NbTi2MoN4 (P4/mmm)

This crystal was modelled from HfTi2MoN4 (P4/mmm; itself made from HfTiN2 by substitution) by replacing Hf by Nb.

Structure relaxed by PBEsol in the program Quantum ESPRESSO. Relaxed separately: the machine-learned potential MACE-MPA-0.

Computing times, on virtual CPUs of a shared server
Method | k-points | One run
PBEsol (Quantum ESPRESSO) | 13×13×5 | 96 s on 6 CPUs
r2SCAN (VASP) | 13×13×5 | not given
MACE-MPA-0 | n/a | under 1 s on 1 CPU
One run is the wall time to compute the 8-atom cell from scratch, at fixed geometry with those k-points, plus any analysis of its bands, orbitals and charges, which differs between methods.

A machine-learned potential finds that this structure, once disturbed, distorts and gains at least 41 meV per atom. The density of states is a broadened average over interpolated bands, and can be 20% or more from the value at the Fermi level itself.

The crystal is tetragonal, P4/mmm (No. 123), with a = 3.026 Å, c = 8.531 Å. Its sites are N 2g (0, 0, 0.251), 1c (1/2, 1/2, 0), 1d (1/2, 1/2, 1/2); Ti 2h (1/2, 1/2, 0.256); Mo 1b (0, 0, 1/2); Nb 1a (0, 0, 0).

Property | Method and value
Formation energy (eV/atom) | PBEsol gives −1.356, MACE-MPA-0 gives −1.171
Volume per atom (Å³) | PBEsol gives 9.76, MACE-MPA-0 gives 10.12
Bulk modulus (GPa) | MACE-MPA-0 gives 261
Density of states at E_F (states/eV per atom) | PBEsol gives 0.53

It has no band gap in PBEsol, and the states at the Fermi level are mainly Ti d and Mo d.

At 0 K, MACE-MPA-0 finds it unstable, with imaginary vibration at the zone centre (down to 72i cm⁻¹).